Relaxed structures: KNa3I4

In KNa3I4, one I atom in 16 (next to 6 Na) was replaced by S, Se or Te. All runs used one cell of 32 atoms, in which the atoms and the lattice relaxed.

KNa3I4 (Pm-3m), relaxed in r2SCAN (VASP):
{"group": "Pm-3m", "cell": {"a": 6.642}, "sites": [["I", "1a", 0, 0, 0], ["I", "3c", 0, 0.5, 0.5], ["K", "1b", 0.5, 0.5, 0.5], ["Na", "3d", 0, 0, 0.5]]}

KNa3I4 (Pm-3m), relaxed in LDA (VASP):
{"group": "Pm-3m", "cell": {"a": 6.442}, "sites": [["I", "1a", 0, 0, 0], ["I", "3c", 0, 0.5, 0.5], ["K", "1b", 0.5, 0.5, 0.5], ["Na", "3d", 0, 0, 0.5]]}

S substituting for I (next to 6 Na) in KNa3I4 (Pm-3m), 1 in 16, spin-polarized, relaxed in r2SCAN (VASP):
{"group": "Im-3m", "cell": {"a": 13.225}, "sites": [["I", "6b", 0, 0, 0.5], ["I", "24h", 0, 0.2478, 0.2478], ["K", "8c", 0.25, 0.25, 0.25], ["Na", "12d", 0, 0.25, 0.5], ["Na", "12e", 0, 0, 0.232], ["S", "2a", 0, 0, 0]]}

S substituting for I (next to 6 Na) in KNa3I4 (Pm-3m), 1 in 16, spin-polarized, relaxed in LDA (VASP):
{"group": "Im-3m", "cell": {"a": 12.811}, "sites": [["I", "6b", 0, 0, 0.5], ["I", "24h", 0, 0.2485, 0.2485], ["K", "8c", 0.25, 0.25, 0.25], ["Na", "12d", 0, 0.25, 0.5], ["Na", "12e", 0, 0, 0.2271], ["S", "2a", 0, 0, 0]]}

Se substituting for I (next to 6 Na) in KNa3I4 (Pm-3m), 1 in 16, spin-polarized, relaxed in r2SCAN (VASP):
{"group": "Im-3m", "cell": {"a": 13.25}, "sites": [["I", "6b", 0, 0, 0.5], ["I", "24h", 0, 0.2488, 0.2488], ["K", "8c", 0.25, 0.25, 0.25], ["Na", "12d", 0, 0.25, 0.5], ["Na", "12e", 0, 0, 0.241], ["Se", "2a", 0, 0, 0]]}

Se substituting for I (next to 6 Na) in KNa3I4 (Pm-3m), 1 in 16, spin-polarized, relaxed in LDA (VASP):
{"group": "Im-3m", "cell": {"a": 12.839}, "sites": [["I", "6b", 0, 0, 0.5], ["I", "24h", 0, 0.249, 0.249], ["K", "8c", 0.25, 0.25, 0.25], ["Na", "12d", 0, 0.25, 0.5], ["Na", "12e", 0, 0, 0.2378], ["Se", "2a", 0, 0, 0]]}

Te substituting for I (next to 6 Na) in KNa3I4 (Pm-3m), 1 in 16, spin-polarized, relaxed in r2SCAN (VASP):
{"group": "Im-3m", "cell": {"a": 13.299}, "sites": [["I", "6b", 0, 0, 0.5], ["I", "24h", 0, 0.2504, 0.2504], ["K", "8c", 0.25, 0.25, 0.25], ["Na", "12d", 0, 0.25, 0.5], ["Na", "12e", 0, 0, 0.2515], ["Te", "2a", 0, 0, 0]]}

Te substituting for I (next to 6 Na) in KNa3I4 (Pm-3m), 1 in 16, spin-polarized, relaxed in LDA (VASP):
{"group": "Im-3m", "cell": {"a": 12.883}, "sites": [["I", "6b", 0, 0, 0.5], ["I", "24h", 0, 0.2503, 0.2503], ["K", "8c", 0.25, 0.25, 0.25], ["Na", "12d", 0, 0.25, 0.5], ["Na", "12e", 0, 0, 0.2496], ["Te", "2a", 0, 0, 0]]}
